Cubic Ba4As2Se from first principles

This crystal was derived from Ba4P2S (Fd-3m) by replacing P by As, then replacing S by Se.

HSE06: hybrid DFT (VASP), gave the structure
r2SCAN: meta-GGA DFT (VASP), relaxed for itself
PET-OMat-S+D3(BJ): machine-learned potential, relaxed for itself
r2SCAN+D3(BJ): meta-GGA DFT (GPAW), at the HSE06 geometry

Computing times, on virtual CPUs of a shared Intel Xeon server
Method | k-points | One run
HSE06 (VASP) | 2×2×2 | not given
r2SCAN (VASP) | 4×4×4 | not given
r2SCAN+D3(BJ) (GPAW) | 4×4×4 | 9.5 min on 6 CPUs
HLE17 (VASP) | 4×4×4 | not given
SCAN0 (VASP) | 2×2×2 | not given
PET-OMat-S+D3(BJ) | n/a | under 1 s on 1 CPU
One run is the wall time to compute the 14-atom cell from scratch, at fixed geometry with those k-points, plus any analysis of its bands, orbitals and charges, which differs between methods. Semilocal runs correct the energies, forces and stresses of HSE06 (VASP) for a coarse k-mesh, and a single run's time leaves them out.

The HSE06 k-mesh is coarse, which can put its gap about 0.05 eV off.

Cubic, Fd-3m (No. 227, origin choice 1), with a = 13.669 Å
As 16c (0.1250, 0.1250, 0.1250)
Se 8b (0, 0, 1/2)
Ba 32e (0.1369, 0.1369, 0.3631)

Ba has 3 As at 3.26 and 1 Se at 3.24 Å.

Property | Method and value
Band gap (eV) | HSE06 gives 1.68, r2SCAN gives 1.30, r2SCAN+D3(BJ) gives 1.31
Formation energy (eV/atom) | HSE06 gives −1.500, r2SCAN gives −1.556, PET-OMat-S+D3(BJ) gives −1.248
Volume per atom (Å³) | HSE06 gives 45.61, r2SCAN gives 45.89, PET-OMat-S+D3(BJ) gives 45.12
Bulk modulus (GPa) | PET-OMat-S+D3(BJ) gives 26
Harmonic-mean electron mass (m_e) | HSE06 gives 0.402, r2SCAN gives 0.423, r2SCAN+D3(BJ) gives 0.437

In HSE06 the valence edge is mainly As p; the conduction edge is mainly As s, Ba s and Ba d. HLE17 in the program VASP disagrees on the harmonic-mean electron mass, giving 0.722 m_e. SCAN0 typically makes a semiconductor's gap 0.7 eV too wide. The hybrid SCAN0 in the program VASP disagrees on the band gap, giving 2.37 eV.

At 0 K, PET-OMat-S+D3(BJ) finds no imaginary vibration at the zone centre.